Crystal record: La2CoAlO6 (R-3)

The starting structure is a calculated one from the Alexandria database (agm002364411).

How was it computed?
We optimised the atoms and lattice with plane-wave HSE06 in our DFT code, keeping the symmetry. We then ran PBEsol+SOC (VASP) on the result. For comparison we relaxed it with r2SCAN (our DFT code).

Computing times, on virtual CPUs of a shared AMD EPYC server
Method | k-points | One run
HSE06 (our DFT code) | 6×6×6 | 70 s on 2 CPUs
HSE06 (VASP) | 3×3×3 | not given
r2SCAN (our DFT code) | 6×6×6 | 34 s on 1 CPU
PBEsol+SOC (VASP) | 6×6×6 | not given
r2SCAN+rVV10 (our DFT code) | 6×6×6 | 32 s on 1 CPU
HISS (our DFT code) | 3×3×3 | 35 s on 1 CPU
One run is the wall time to compute the 10-atom cell from scratch, at fixed geometry with those k-points, plus any analysis of its bands, orbitals and charges, which differs between methods. Semilocal runs correct the energies, forces and stresses of HSE06 (VASP) and HISS (our DFT code) for a coarse k-mesh, and a single run's time leaves them out.

The properties listed below are for a state with no moment on Co.

Where are the atoms?
data_La2CoAlO6
_symmetry_space_group_name_H-M 'R-3'
_symmetry_Int_Tables_number 148
_cell_length_a 5.363
_cell_length_b 5.363
_cell_length_c 13.025
_cell_angle_alpha 90
_cell_angle_beta 90
_cell_angle_gamma 120
loop_
_atom_site_label
_atom_site_fract_x
_atom_site_fract_y
_atom_site_fract_z
O1 0.2067 0.3345 0.0836
Al1 0 0 0.5
Co1 0 0 0
La1 0 0 0.2498

What is known of its stability?
At 0 K, PBEsol in our DFT code finds no imaginary vibration at the zone centre.

What does the calculation predict?
Band gap (eV): HSE06 gives 4.06, r2SCAN gives 1.77, PBEsol+SOC gives 0.79
Formation energy (eV/atom): HSE06 gives −2.968, r2SCAN gives −3.093
Volume per atom (Å³): HSE06 gives 10.81, r2SCAN gives 10.91
Harmonic-mean electron mass (m_e): r2SCAN gives 1.310, PBEsol+SOC gives 1.465
Harmonic-mean hole mass (m_e): r2SCAN gives 3.39, PBEsol+SOC gives 3.40

In HSE06 the valence edge is mainly O p and Co d. The hybrid HISS in our DFT code disagrees on the band gap, giving 5.10 eV.